Relaxed structures: KLi2CuO2

In KLi2CuO2, every K atom was replaced by Na, Rb, Cs or Tl. Each began in the structure of KLi2CuO2, and the atoms and the lattice relaxed within its symmetry.

RbLi2CuO2 (I4mm), held on the lattice of KLi2CuO2, relaxed in PBEsol (VASP):
{"group": "I4mm", "cell": {"a": 3.835, "c": 10.577}, "sites": [["Cu", "2a", 0, 0, 0.0055], ["Li", "4b", 0, 0.5, 0.2275], ["O", "2a", 0, 0, 0.174], ["O", "2a", 0, 0, 0.8297], ["Rb", "2a", 0, 0, 0.4308]]}
